Relaxed structures: InBiO4

Biaxial strain was applied to InBiO4 in the (001) plane. Positive strain is tensile. Indices refer to the conventional cell of the ordered crystal (Cmmm). On the tetragonal axes of the simpler crystal in which In and Bi aren't told apart, (001) is of the type {001}. The atoms and the rest of the lattice relaxed, so that the only stress is the imposed one.

InBiO4 (Cmmm), relaxed in vdW-DF3-opt1 (Quantum ESPRESSO):
{"group": "Cmmm", "cell": {"a": 6.824, "b": 7.068, "c": 3.382}, "sites": [["Bi", "2a", 0, 0, 0], ["In", "2c", 0, 0.5, 0.5], ["O", "4g", 0.1945, 0.5, 0], ["O", "4j", 0, 0.1918, 0.5]]}

InBiO4 (Cmmm), relaxed in r2SCAN+D3(BJ) (our DFT code):
{"group": "Cmmm", "cell": {"a": 6.775, "b": 7.024, "c": 3.342}, "sites": [["Bi", "2a", 0, 0, 0], ["In", "2c", 0, 0.5, 0.5], ["O", "4g", 0.197, 0.5, 0], ["O", "4j", 0, 0.1909, 0.5]]}

InBiO4 (Cmmm), relaxed in HISS (our DFT code):
{"group": "Cmmm", "cell": {"a": 6.723, "b": 6.984, "c": 3.29}, "sites": [["Bi", "2a", 0, 0, 0], ["In", "2c", 0, 0.5, 0.5], ["O", "4g", 0.2001, 0.5, 0], ["O", "4j", 0, 0.1888, 0.5]]}

InBiO4 (Cmmm), -1.5% biaxial strain in the (001) plane, relaxed in r2SCAN (our DFT code):
{"group": "Cmmm", "cell": {"a": 6.693, "b": 6.946, "c": 3.387}, "sites": [["Bi", "2a", 0, 0, 0], ["In", "2c", 0, 0.5, 0.5], ["O", "4g", 0.1957, 0.5, 0], ["O", "4j", 0, 0.1908, 0.5]]}

InBiO4 (Cmmm), -1.5% biaxial strain in the (001) plane, relaxed in PBEsol (our DFT code):
{"group": "Cmmm", "cell": {"a": 6.699, "b": 6.958, "c": 3.394}, "sites": [["Bi", "2a", 0, 0, 0], ["In", "2c", 0, 0.5, 0.5], ["O", "4g", 0.1943, 0.5, 0], ["O", "4j", 0, 0.191, 0.5]]}

InBiO4 (Cmmm), -1.5% biaxial strain in the (001) plane, relaxed in LDA (VASP):
{"group": "Cmmm", "cell": {"a": 6.646, "b": 6.878, "c": 3.381}, "sites": [["Bi", "2a", 0, 0, 0], ["In", "2c", 0, 0.5, 0.5], ["O", "4g", 0.1939, 0.5, 0], ["O", "4j", 0, 0.1914, 0.5]]}

InBiO4 (Cmmm), -1.5% biaxial strain in the (001) plane, relaxed in r2SCAN+D3(BJ) (our DFT code):
{"group": "Cmmm", "cell": {"a": 6.674, "b": 6.918, "c": 3.382}, "sites": [["Bi", "2a", 0, 0, 0], ["In", "2c", 0, 0.5, 0.5], ["O", "4g", 0.1957, 0.5, 0], ["O", "4j", 0, 0.1909, 0.5]]}

InBiO4 (Cmmm), -1.5% biaxial strain in the (001) plane, relaxed in HSE06 (our DFT code):
{"group": "Cmmm", "cell": {"a": 6.665, "b": 6.952, "c": 3.357}, "sites": [["Bi", "2a", 0, 0, 0], ["In", "2c", 0, 0.5, 0.5], ["O", "4g", 0.1973, 0.5, 0], ["O", "4j", 0, 0.1893, 0.5]]}

InBiO4 (Cmmm), -1.5% biaxial strain in the (001) plane, relaxed in HISS (our DFT code):
{"group": "Cmmm", "cell": {"a": 6.622, "b": 6.879, "c": 3.329}, "sites": [["Bi", "2a", 0, 0, 0], ["In", "2c", 0, 0.5, 0.5], ["O", "4g", 0.1989, 0.5, 0], ["O", "4j", 0, 0.1891, 0.5]]}

InBiO4 (Cmmm), -0.75% biaxial strain in the (001) plane, relaxed in r2SCAN (our DFT code):
{"group": "Cmmm", "cell": {"a": 6.744, "b": 6.999, "c": 3.366}, "sites": [["Bi", "2a", 0, 0, 0], ["In", "2c", 0, 0.5, 0.5], ["O", "4g", 0.1964, 0.5, 0], ["O", "4j", 0, 0.1908, 0.5]]}

InBiO4 (Cmmm), -0.75% biaxial strain in the (001) plane, relaxed in PBEsol (our DFT code):
{"group": "Cmmm", "cell": {"a": 6.75, "b": 7.011, "c": 3.373}, "sites": [["Bi", "2a", 0, 0, 0], ["In", "2c", 0, 0.5, 0.5], ["O", "4g", 0.195, 0.5, 0], ["O", "4j", 0, 0.191, 0.5]]}

InBiO4 (Cmmm), -0.75% biaxial strain in the (001) plane, relaxed in LDA (VASP):
{"group": "Cmmm", "cell": {"a": 6.697, "b": 6.93, "c": 3.36}, "sites": [["Bi", "2a", 0, 0, 0], ["In", "2c", 0, 0.5, 0.5], ["O", "4g", 0.1946, 0.5, 0], ["O", "4j", 0, 0.1916, 0.5]]}

InBiO4 (Cmmm), -0.75% biaxial strain in the (001) plane, relaxed in r2SCAN+D3(BJ) (our DFT code):
{"group": "Cmmm", "cell": {"a": 6.725, "b": 6.971, "c": 3.362}, "sites": [["Bi", "2a", 0, 0, 0], ["In", "2c", 0, 0.5, 0.5], ["O", "4g", 0.1964, 0.5, 0], ["O", "4j", 0, 0.191, 0.5]]}

InBiO4 (Cmmm), -0.75% biaxial strain in the (001) plane, relaxed in HSE06 (our DFT code):
{"group": "Cmmm", "cell": {"a": 6.715, "b": 7.005, "c": 3.336}, "sites": [["Bi", "2a", 0, 0, 0], ["In", "2c", 0, 0.5, 0.5], ["O", "4g", 0.198, 0.5, 0], ["O", "4j", 0, 0.1891, 0.5]]}

InBiO4 (Cmmm), -0.75% biaxial strain in the (001) plane, relaxed in HISS (our DFT code):
{"group": "Cmmm", "cell": {"a": 6.673, "b": 6.931, "c": 3.309}, "sites": [["Bi", "2a", 0, 0, 0], ["In", "2c", 0, 0.5, 0.5], ["O", "4g", 0.1995, 0.5, 0], ["O", "4j", 0, 0.189, 0.5]]}

InBiO4 (Cmmm), +0.75% biaxial strain in the (001) plane, relaxed in r2SCAN (our DFT code):
{"group": "Cmmm", "cell": {"a": 6.846, "b": 7.105, "c": 3.328}, "sites": [["Bi", "2a", 0, 0, 0], ["In", "2c", 0, 0.5, 0.5], ["O", "4g", 0.1975, 0.5, 0], ["O", "4j", 0, 0.1906, 0.5]]}

InBiO4 (Cmmm), +0.75% biaxial strain in the (001) plane, relaxed in PBEsol (our DFT code):
{"group": "Cmmm", "cell": {"a": 6.852, "b": 7.117, "c": 3.335}, "sites": [["Bi", "2a", 0, 0, 0], ["In", "2c", 0, 0.5, 0.5], ["O", "4g", 0.1961, 0.5, 0], ["O", "4j", 0, 0.1908, 0.5]]}

InBiO4 (Cmmm), +0.75% biaxial strain in the (001) plane, relaxed in LDA (VASP):
{"group": "Cmmm", "cell": {"a": 6.798, "b": 7.035, "c": 3.32}, "sites": [["Bi", "2a", 0, 0, 0], ["In", "2c", 0, 0.5, 0.5], ["O", "4g", 0.1959, 0.5, 0], ["O", "4j", 0, 0.1917, 0.5]]}

InBiO4 (Cmmm), +0.75% biaxial strain in the (001) plane, relaxed in r2SCAN+D3(BJ) (our DFT code):
{"group": "Cmmm", "cell": {"a": 6.826, "b": 7.076, "c": 3.323}, "sites": [["Bi", "2a", 0, 0, 0], ["In", "2c", 0, 0.5, 0.5], ["O", "4g", 0.1975, 0.5, 0], ["O", "4j", 0, 0.1909, 0.5]]}

InBiO4 (Cmmm), +0.75% biaxial strain in the (001) plane, relaxed in HSE06 (our DFT code):
{"group": "Cmmm", "cell": {"a": 6.817, "b": 7.111, "c": 3.295}, "sites": [["Bi", "2a", 0, 0, 0], ["In", "2c", 0, 0.5, 0.5], ["O", "4g", 0.1991, 0.5, 0], ["O", "4j", 0, 0.1885, 0.5]]}

InBiO4 (Cmmm), +0.75% biaxial strain in the (001) plane, relaxed in HISS (our DFT code):
{"group": "Cmmm", "cell": {"a": 6.774, "b": 7.036, "c": 3.272}, "sites": [["Bi", "2a", 0, 0, 0], ["In", "2c", 0, 0.5, 0.5], ["O", "4g", 0.2007, 0.5, 0], ["O", "4j", 0, 0.1885, 0.5]]}

InBiO4 (Cmmm), +1.5% biaxial strain in the (001) plane, relaxed in r2SCAN (our DFT code):
{"group": "Cmmm", "cell": {"a": 6.897, "b": 7.158, "c": 3.311}, "sites": [["Bi", "2a", 0, 0, 0], ["In", "2c", 0, 0.5, 0.5], ["O", "4g", 0.1979, 0.5, 0], ["O", "4j", 0, 0.1903, 0.5]]}

InBiO4 (Cmmm), +1.5% biaxial strain in the (001) plane, relaxed in PBEsol (our DFT code):
{"group": "Cmmm", "cell": {"a": 6.903, "b": 7.17, "c": 3.317}, "sites": [["Bi", "2a", 0, 0, 0], ["In", "2c", 0, 0.5, 0.5], ["O", "4g", 0.1966, 0.5, 0], ["O", "4j", 0, 0.1906, 0.5]]}

InBiO4 (Cmmm), +1.5% biaxial strain in the (001) plane, relaxed in LDA (VASP):
{"group": "Cmmm", "cell": {"a": 6.849, "b": 7.087, "c": 3.302}, "sites": [["Bi", "2a", 0, 0, 0], ["In", "2c", 0, 0.5, 0.5], ["O", "4g", 0.1964, 0.5, 0], ["O", "4j", 0, 0.1916, 0.5]]}

InBiO4 (Cmmm), +1.5% biaxial strain in the (001) plane, relaxed in vdW-DF3-opt1 (Quantum ESPRESSO):
{"group": "Cmmm", "cell": {"a": 6.926, "b": 7.174, "c": 3.346}, "sites": [["Bi", "2a", 0, 0, 0], ["In", "2c", 0, 0.5, 0.5], ["O", "4g", 0.1955, 0.5, 0], ["O", "4j", 0, 0.1916, 0.5]]}

InBiO4 (Cmmm), +1.5% biaxial strain in the (001) plane, relaxed in r2SCAN+D3(BJ) (our DFT code):
{"group": "Cmmm", "cell": {"a": 6.877, "b": 7.129, "c": 3.306}, "sites": [["Bi", "2a", 0, 0, 0], ["In", "2c", 0, 0.5, 0.5], ["O", "4g", 0.198, 0.5, 0], ["O", "4j", 0, 0.1907, 0.5]]}

InBiO4 (Cmmm), +1.5% biaxial strain in the (001) plane, relaxed in HSE06 (our DFT code):
{"group": "Cmmm", "cell": {"a": 6.868, "b": 7.164, "c": 3.276}, "sites": [["Bi", "2a", 0, 0, 0], ["In", "2c", 0, 0.5, 0.5], ["O", "4g", 0.1995, 0.5, 0], ["O", "4j", 0, 0.1881, 0.5]]}

InBiO4 (Cmmm), +1.5% biaxial strain in the (001) plane, relaxed in HISS (our DFT code):
{"group": "Cmmm", "cell": {"a": 6.824, "b": 7.088, "c": 3.256}, "sites": [["Bi", "2a", 0, 0, 0], ["In", "2c", 0, 0.5, 0.5], ["O", "4g", 0.2011, 0.5, 0], ["O", "4j", 0, 0.1881, 0.5]]}

InBiO4 (Cmmm), +1.5% biaxial strain in the (001) plane, other dimensions held, relaxed in r2SCAN (our DFT code):
{"group": "Cmmm", "cell": {"a": 6.897, "b": 7.158, "c": 3.346}, "sites": [["Bi", "2a", 0, 0, 0], ["In", "2c", 0, 0.5, 0.5], ["O", "4g", 0.1973, 0.5, 0], ["O", "4j", 0, 0.1899, 0.5]]}

InBiO4 (Cmmm), +1.5% biaxial strain in the (001) plane, other dimensions held, relaxed in PBEsol (our DFT code):
{"group": "Cmmm", "cell": {"a": 6.903, "b": 7.17, "c": 3.353}, "sites": [["Bi", "2a", 0, 0, 0], ["In", "2c", 0, 0.5, 0.5], ["O", "4g", 0.1959, 0.5, 0], ["O", "4j", 0, 0.1901, 0.5]]}

InBiO4 (Cmmm), +1.5% biaxial strain in the (001) plane, other dimensions held, relaxed in LDA (VASP):
{"group": "Cmmm", "cell": {"a": 6.849, "b": 7.087, "c": 3.34}, "sites": [["Bi", "2a", 0, 0, 0], ["In", "2c", 0, 0.5, 0.5], ["O", "4g", 0.1957, 0.5, 0], ["O", "4j", 0, 0.191, 0.5]]}

InBiO4 (Cmmm), +1.5% biaxial strain in the (001) plane, other dimensions held, relaxed in r2SCAN+D3(BJ) (our DFT code):
{"group": "Cmmm", "cell": {"a": 6.877, "b": 7.129, "c": 3.342}, "sites": [["Bi", "2a", 0, 0, 0], ["In", "2c", 0, 0.5, 0.5], ["O", "4g", 0.1974, 0.5, 0], ["O", "4j", 0, 0.1902, 0.5]]}

InBiO4 (Cmmm), +1.5% biaxial strain in the (001) plane, other dimensions held, relaxed in HSE06 (our DFT code):
{"group": "Cmmm", "cell": {"a": 6.868, "b": 7.164, "c": 3.313}, "sites": [["Bi", "2a", 0, 0, 0], ["In", "2c", 0, 0.5, 0.5], ["O", "4g", 0.1989, 0.5, 0], ["O", "4j", 0, 0.1876, 0.5]]}

InBiO4 (Cmmm), +1.5% biaxial strain in the (001) plane, other dimensions held, relaxed in HISS (our DFT code):
{"group": "Cmmm", "cell": {"a": 6.824, "b": 7.088, "c": 3.291}, "sites": [["Bi", "2a", 0, 0, 0], ["In", "2c", 0, 0.5, 0.5], ["O", "4g", 0.2007, 0.5, 0], ["O", "4j", 0, 0.1875, 0.5]]}
